Relaxed structures: ScPb2NbO6

One point defect at a time was put into ScPb2NbO6: O vacancy (next to 2 Sc); Pb vacancy. The perfect cell has 30 atoms. Its lattice was held, and the atoms relaxed.

A neutral O vacancy (next to 2 Sc) in ScPb2NbO6 (Amm2), 30-atom cell, relaxed in PBE:
29
Lattice="0 0 -6.024 -8.1069 0 0 0 8.8319 3.012" pbc="T T T"
O 0 4.299 -4.304
O -4.053 4.43 -4.275
O -4.053 1.46 -4.176
O 0 1.512 -4.232
Pb -6.215 2.905 -3.323
Pb -1.892 2.905 -3.323
Nb -4.053 5.876 -3.105
Sc 0 5.783 -3.016
Sc 0 0.104 -2.796
O -5.986 5.926 -2.678
O -2.121 5.926 -2.678
O -4.053 4.335 -1.351
O 0 4.507 -1.286
O 0 1.36 -1.18
O -4.053 1.456 -1.232
O -4.053 7.403 -1.235
Pb -6.394 6.052 -0.292
Pb -1.713 6.052 -0.292
Nb -4.053 2.96 -0.13
Sc 0 2.983 0.045
Nb -4.053 8.816 -0.019
O -5.965 2.874 0.346
O -2.142 2.874 0.346
O -5.993 8.823 0.377
O -2.113 8.823 0.377
O -4.053 7.343 1.769
O 0 7.468 1.87
Pb -6.28 8.814 2.856
Pb -1.827 8.814 2.856

A neutral Pb vacancy in ScPb2NbO6 (Amm2), 30-atom cell, relaxed in PBE:
29
Lattice="0 0 -6.024 -8.1069 0 0 0 8.8319 3.012" pbc="T T T"
O -3.889 1.444 -4.399
O -0.029 1.525 -4.279
O -7.987 4.233 -4.021
O -4.171 4.275 -3.984
Pb -1.975 3.014 -3.275
Nb -3.943 0 -3.234
Pb -6.433 2.717 -3.208
Nb -4.099 5.903 -3.04
Sc -0.182 0 -2.924
Sc -0.025 5.961 -2.907
O -5.896 0 -2.837
O -2.166 0 -2.602
O -2.124 5.653 -2.647
O -5.979 6.014 -2.534
O -7.801 1.548 -1.426
O -4.14 1.706 -1.401
O -3.889 7.388 -1.387
O -0.029 7.307 -1.267
O -7.987 4.599 -1.009
O -4.171 4.557 -0.972
Pb -6.239 0 -0.388
Pb -1.975 5.818 -0.263
Pb -6.433 6.115 -0.196
Nb -4.099 2.929 -0.028
Sc -0.025 2.871 0.105
O -2.124 3.179 0.365
O -5.979 2.818 0.478
O -4.14 7.126 1.611
O -7.801 7.284 1.586
